Orthorhombic Mg2CdSc6Hg3 from first principles

This crystal was derived from MgSc2Zn (P4/mmm) by replacing 33.3% of the Mg by Cd in an ordered pattern, then replacing Zn by Hg.

How was it computed?
Our DFT code relaxed the cell in r2SCAN, with our DFT code's soft PAW datasets, plane waves to 500 eV, Gaussian smearing of 0.1 eV. A copy was also relaxed with the hybrid HSE06 (our DFT code), PBEsol (our DFT code) and the machine-learned potential PET-OMat-S.

Computing times, on virtual CPUs of a shared Intel Xeon server
Method | k-points | One run
r2SCAN (our DFT code) | 7×5×7 | 3 min on 2 CPUs
PBEsol (our DFT code) | 7×5×7 | 3.1 min on 1 CPU
MGGAC (VASP) | 7×5×7 | not given
r2SCAN+SOC (our DFT code) | 7×5×7 | 4.2 min on 4 CPUs
HSE06 (our DFT code) | 7×5×7 | 2.5 min on 12 CPUs
PET-OMat-S | n/a | under 1 s on 1 CPU
One run is the wall time to compute the 12-atom cell from scratch, at fixed geometry with those k-points, plus any analysis of its bands, orbitals and charges, which differs between methods.

HSE06 tends to make a metal's bands too wide and its moments too large, so a GGA is often nearer to measurement. The density of states is a broadened average over interpolated bands, and can be 20% or more from the value at the Fermi level itself.

What does the calculation predict?
Property | r2SCAN | HSE06 | PBEsol | PET-OMat-S
Formation energy (eV/atom) | −0.344 | −0.353 | −0.349 | −0.290
Volume per atom (Å³) | 21.87 | 21.95 | 21.27 | 22.22
Bulk modulus (GPa) | n/a | n/a | n/a | 64
Density of states within 0.4 eV of E_F (states/eV per atom) | 0.88 | 0.60 | 1.00 | n/a
Highest phonon at Γ (cm⁻¹) | 282 | n/a | 281 | 266

It has no band gap in r2SCAN, and the states at the Fermi level are mainly Sc d. It has none in HSE06 either.

What is known of its stability?
At 0 K, r2SCAN finds no imaginary vibration at the zone centre.

Where are the atoms?
The crystal is orthorhombic, Cmmm (No. 65), with a = 5.039 Å, b = 15.140 Å, c = 6.880 Å. Its sites are Cd 2b (0, 1/2, 0); Mg 4i (0, 0.1701, 0); Sc 4k (0, 0, 0.255), 8n (0, 0.3351, 0.256); Hg 2c (0, 1/2, 1/2), 4j (0, 0.1683, 1/2).